Relaxed structures: AgSnGaF6

Biaxial strain was applied to AgSnGaF6 in the (11-20) plane. Positive strain is tensile. Indices refer to the conventional cell of the ordered crystal (P312). The atoms and the rest of the lattice relaxed, so that the only stress is the imposed one.

AgSnGaF6 (P312), relaxed in LDA (CP2K):
{"group": "P312", "cell": {"a": 5.647, "c": 4.709}, "sites": [["Ag", "1a", 0, 0, 0], ["F", "6l", 0.0494, 0.3957, 0.229], ["Ga", "1c", "1/3", "2/3", 0], ["Sn", "1f", "2/3", "1/3", 0.5]]}

AgSnGaF6 (P312), -1% biaxial strain in the (11-20) plane, relaxed in r2SCAN (our DFT code):
{"group": "C2", "cell": {"a": 5.811, "b": 9.767, "c": 4.787, "beta": 91.05}, "sites": [["Ag", "2a", 0, 0.0038, 0], ["F", "4c", 0.124, 0.5215, 0.2291], ["F", "4c", 0.148, 0.802, 0.2282], ["F", "4c", 0.2347, 0.1729, 0.2208], ["Ga", "2a", 0, 0.6669, 0], ["Sn", "2b", 0, 0.3366, 0.5]]}

AgSnGaF6 (P312), -1% biaxial strain in the (11-20) plane, relaxed in PBEsol (our DFT code):
{"group": "C2", "cell": {"a": 5.757, "b": 9.715, "c": 4.838, "beta": 90.62}, "sites": [["Ag", "2a", 0, 0.0032, 0], ["F", "4c", 0.1259, 0.5213, 0.2266], ["F", "4c", 0.151, 0.8025, 0.2263], ["F", "4c", 0.2296, 0.1741, 0.2239], ["Ga", "2a", 0, 0.6667, 0], ["Sn", "2b", 0, 0.3342, 0.5]]}

AgSnGaF6 (P312), -1% biaxial strain in the (11-20) plane, relaxed in LDA (CP2K):
{"group": "C2", "cell": {"a": 5.738, "b": 9.682, "c": 4.661, "beta": 90.58}, "sites": [["Ag", "2a", 0, 0.0036, 0], ["F", "4c", 0.1297, 0.5221, 0.2301], ["F", "4c", 0.1481, 0.804, 0.2304], ["F", "4c", 0.2296, 0.1719, 0.2297], ["Ga", "2a", 0, 0.6668, 0], ["Sn", "2b", 0, 0.3336, 0.5]]}

AgSnGaF6 (P312), -2% biaxial strain in the (11-20) plane, relaxed in r2SCAN (our DFT code):
{"group": "C2", "cell": {"a": 5.926, "b": 9.668, "c": 4.739, "beta": 92.04}, "sites": [["Ag", "2a", 0, 0.008, 0], ["F", "4c", 0.1243, 0.5182, 0.2325], ["F", "4c", 0.1475, 0.8044, 0.2301], ["F", "4c", 0.2437, 0.1706, 0.2196], ["Ga", "2a", 0, 0.6672, 0], ["Sn", "2b", 0, 0.3385, 0.5]]}

AgSnGaF6 (P312), -2% biaxial strain in the (11-20) plane, relaxed in PBEsol (our DFT code):
{"group": "C2", "cell": {"a": 5.847, "b": 9.617, "c": 4.789, "beta": 91.22}, "sites": [["Ag", "2a", 0, 0.0068, 0], ["F", "4c", 0.1268, 0.519, 0.2284], ["F", "4c", 0.1508, 0.8043, 0.2275], ["F", "4c", 0.2365, 0.1727, 0.2248], ["Ga", "2a", 0, 0.6668, 0], ["Sn", "2b", 0, 0.3343, 0.5]]}

AgSnGaF6 (P312), -2% biaxial strain in the (11-20) plane, relaxed in LDA (CP2K):
{"group": "C2", "cell": {"a": 5.826, "b": 9.584, "c": 4.614, "beta": 91.12}, "sites": [["Ag", "2a", 0, 0.0076, 0], ["F", "4c", 0.1312, 0.5197, 0.2309], ["F", "4c", 0.1491, 0.8059, 0.2303], ["F", "4c", 0.2372, 0.1705, 0.2324], ["Ga", "2a", 0, 0.6669, 0], ["Sn", "2b", 0, 0.3333, 0.5]]}

AgSnGaF6 (P312), -3% biaxial strain in the (11-20) plane, relaxed in r2SCAN (our DFT code):
{"group": "C2", "cell": {"a": 6.024, "b": 9.569, "c": 4.692, "beta": 92.74}, "sites": [["Ag", "2a", 0, 0.0124, 0], ["F", "4c", 0.1252, 0.5157, 0.2345], ["F", "4c", 0.148, 0.8066, 0.2306], ["F", "4c", 0.2486, 0.6686, 0.7785], ["Ga", "2a", 0, 0.6675, 0], ["Sn", "2b", 0, 0.3383, 0.5]]}

AgSnGaF6 (P312), -3% biaxial strain in the (11-20) plane, relaxed in PBEsol (our DFT code):
{"group": "C2", "cell": {"a": 5.934, "b": 9.519, "c": 4.74, "beta": 91.78}, "sites": [["Ag", "2a", 0, 0.0109, 0], ["F", "4c", 0.1278, 0.5167, 0.23], ["F", "4c", 0.1511, 0.8063, 0.228], ["F", "4c", 0.2433, 0.1712, 0.2268], ["Ga", "2a", 0, 0.667, 0], ["Sn", "2b", 0, 0.3338, 0.5]]}

AgSnGaF6 (P312), -3% biaxial strain in the (11-20) plane, relaxed in LDA (CP2K):
{"group": "C2", "cell": {"a": 5.907, "b": 9.487, "c": 4.567, "beta": 91.49}, "sites": [["Ag", "2a", 0, 0.0129, 0], ["F", "4c", 0.1333, 0.5171, 0.23], ["F", "4c", 0.1507, 0.8081, 0.2286], ["F", "4c", 0.2457, 0.1684, 0.2388], ["Ga", "2a", 0, 0.6672, 0], ["Sn", "2b", 0, 0.3328, 0.5]]}

AgSnGaF6 (P312), -3% biaxial strain in the (11-20) plane, other dimensions held, relaxed in r2SCAN (our DFT code):
{"group": "C2", "cell": {"a": 5.696, "b": 9.569, "c": 4.69, "beta": 90.0}, "sites": [["Ag", "2a", 0, 0.0069, 0], ["F", "4c", 0.1298, 0.5222, 0.2284], ["F", "4c", 0.1528, 0.8035, 0.2247], ["F", "4c", 0.2365, 0.1706, 0.241], ["Ga", "2a", 0, 0.6671, 0], ["Sn", "2b", 0, 0.3335, 0.5]]}

AgSnGaF6 (P312), -3% biaxial strain in the (11-20) plane, other dimensions held, relaxed in PBEsol (our DFT code):
{"group": "C2", "cell": {"a": 5.666, "b": 9.519, "c": 4.74, "beta": 90.0}, "sites": [["Ag", "2a", 0, 0.0065, 0], ["F", "4c", 0.1309, 0.5212, 0.2277], ["F", "4c", 0.1546, 0.8043, 0.2245], ["F", "4c", 0.2333, 0.1713, 0.2404], ["Ga", "2a", 0, 0.667, 0], ["Sn", "2b", 0, 0.3328, 0.5]]}

AgSnGaF6 (P312), -3% biaxial strain in the (11-20) plane, other dimensions held, relaxed in LDA (CP2K):
{"group": "C2", "cell": {"a": 5.646, "b": 9.487, "c": 4.568, "beta": 90.0}, "sites": [["Ag", "2a", 0, 0.0088, 0], ["F", "4c", 0.1355, 0.5216, 0.2308], ["F", "4c", 0.1542, 0.8063, 0.225], ["F", "4c", 0.237, 0.1678, 0.2519], ["Ga", "2a", 0, 0.6671, 0], ["Sn", "2b", 0, 0.3327, 0.5]]}
